K2FeRuS6 (R3m)

This crystal was built from LiRuO3 (R-3) by replacing O by S, then replacing Li by K, then replacing 50% of the Ru by Fe in an ordered pattern.

How was it computed?
We optimised the atoms and lattice with plane-wave r2SCAN in VASP, keeping the symmetry. For comparison we relaxed it with PBEsol (GPAW) and the machine-learned potential PET-OMat-S.

Computing times, on virtual CPUs of a shared Intel Xeon server
Method | k-points | One run
r2SCAN (VASP) | 5×5×5 | not given
r2SCAN (GPAW) | 5×5×5 | 7.8 min on 8 CPUs
PBEsol (GPAW) | 5×5×5 | 2.9 min on 2 CPUs
r2SCAN-L (VASP) | 5×5×5 | not given
MS2 (GPAW) | 5×5×5 | 12 min on 2 CPUs
HSE06 (Quantum ESPRESSO) | 3×3×3 | not given
B3PW91 (VASP) | 3×3×3 | not given
PET-OMat-S | n/a | under 1 s on 1 CPU
One run is the wall time to compute the 10-atom cell from scratch, at fixed geometry with those k-points, plus any analysis of its bands, orbitals and charges, which differs between methods. Semilocal runs correct the energies, forces and stresses of B3PW91 (VASP) for a coarse k-mesh, and a single run's time leaves them out.

The properties listed below are for a state with no moment on Fe. The formation energy's elemental references include the S8 molecule.

Where are the atoms?
The crystal is trigonal (R3m). Its primitive cell in JSON:
{"lattice_angstrom": [[3.1023, 1.7911, 6.6356], [-3.1023, 1.7911, 6.6356], [0.0, -3.5822, 6.6356]], "species": ["K", "K", "S", "S", "S", "S", "S", "S", "Fe", "Ru"], "fractional": [[0.8857, 0.8857, 0.8857], [0.1175, 0.1175, 0.1175], [0.5761, 0.5761, 0.0586], [0.4328, 0.4328, 0.9211], [0.5761, 0.0586, 0.5761], [0.4328, 0.9211, 0.4328], [0.0586, 0.5761, 0.5761], [0.9211, 0.4328, 0.4328], [0.6655, 0.6655, 0.6655], [0.3339, 0.3339, 0.3339]]}

What does the calculation predict?
Method | Formation energy (eV/atom) | Volume per atom (Å³) | Bulk modulus (GPa) | Shear modulus (GPa)
r2SCAN | −0.604 | 22.12 | 36 | 17
PBEsol | −0.608 | 21.46 | 33 | 15
PET-OMat-S | −0.504 | 23.55 | 30 | 11

It has no band gap in r2SCAN.

What is known of its stability?
At 0 K, PBEsol finds no imaginary vibration at the zone centre.